Relaxed structures: AgInBi2

In AgInBi2, every In atom was replaced by Cu or Au. Each began in the structure of AgInBi2, and the atoms and the lattice relaxed within its symmetry.

AgAuBi2 (Immm), held on the lattice of AgInBi2, relaxed in PBE (VASP):
{"group": "Immm", "cell": {"a": 3.54, "b": 4.677, "c": 13.87}, "sites": [["Ag", "2b", 0, 0.5, 0.5], ["Au", "2d", 0, 0.5, 0], ["Bi", "4i", 0, 0, 0.179]]}
